Crystal record: K2TlAsI6 (R3)

This crystal was built from K2TlAsCl6 (R3) by replacing Cl by I.

Our DFT code relaxed the cell in r2SCAN, with our DFT code's soft PAW datasets, plane waves to 500 eV, Gaussian smearing of 0.02 eV. That geometry also served for the hybrid HSE06 (our DFT code). A copy was also relaxed with PBEsol (our DFT code).

Computing times, on virtual CPUs of a shared AMD EPYC server
Method | k-points | One run
r2SCAN (our DFT code) | 4×4×4 | 94 s on 1 CPU
PBEsol (our DFT code) | 4×4×4 | 61 s on 1 CPU
r2SCAN+D4 (our DFT code) | 4×4×4 | 57 s on 1 CPU
MS-PBEl (VASP) | 4×4×4 | not given
DSH (VASP) | 2×2×2 | not given
HSE06 (our DFT code) | 2×2×2 | 64 s on 1 CPU
One run is the wall time to compute the 10-atom cell from scratch, at fixed geometry with those k-points, plus any analysis of its bands, orbitals and charges, which differs between methods. One run of DSH (VASP) leaves out the run for its permittivity.

Spin-orbit coupling is left out of the properties listed below, though the crystal holds I and Tl. The formation energy's elemental references include the I2 molecule.

The crystal is trigonal (R3). Its primitive cell in JSON:
{"lattice_angstrom": [[6.1796, -4.253, 4.251], [0.2506, -8.6188, 0.0], [6.1796, -4.253, -4.251]], "species": ["I", "I", "I", "I", "I", "I", "K", "K", "As", "Tl"], "fractional": [[0.9743, 0.1655, 0.526], [0.1655, 0.526, 0.9743], [0.526, 0.9743, 0.1655], [0.4246, 0.0842, 0.6287], [0.0842, 0.6287, 0.4246], [0.6287, 0.4246, 0.0842], [0.0, 0.0, 0.0], [0.5114, 0.5114, 0.5114], [0.2989, 0.2989, 0.2989], [0.7935, 0.7935, 0.7935]]}

At 0 K, r2SCAN finds no imaginary vibration at the zone centre.

Method | Band gap (eV) | Formation energy (eV/atom) | Volume per atom (Å³) | Bulk modulus (GPa)
r2SCAN | 1.57 | −1.024 | 44.38 | n/a
HSE06 | 1.87 | n/a | n/a | n/a
PBEsol | 1.13 | −0.949 | 42.13 | 14

In r2SCAN the gap is direct; the valence edge is mainly I p and Tl s; the conduction edge is mainly As p and I p. The machine-learned potential SevenNet-l3i5 disagrees on the volume per atom, giving 48.55 Å³.